Relaxed structures: CdZn4S5

In CdZn4S5, every Cd atom was replaced by Mg, Sn, Hg or Pb. Each began in the structure of CdZn4S5, and the atoms and the lattice relaxed within its symmetry.

PbZn4S5 (I-4m2), held on the lattice of CdZn4S5, relaxed in PBE (VASP):
{"group": "I-4m2", "cell": {"a": 3.906, "c": 27.887}, "sites": [["Pb", "2b", 0, 0, 0.5], ["S", "2c", 0, 0.5, 0.25], ["S", "4f", 0, 0.5, 0.0705], ["S", "4f", 0, 0.5, 0.66], ["Zn", "4e", 0, 0, 0.115], ["Zn", "4e", 0, 0, 0.295]]}
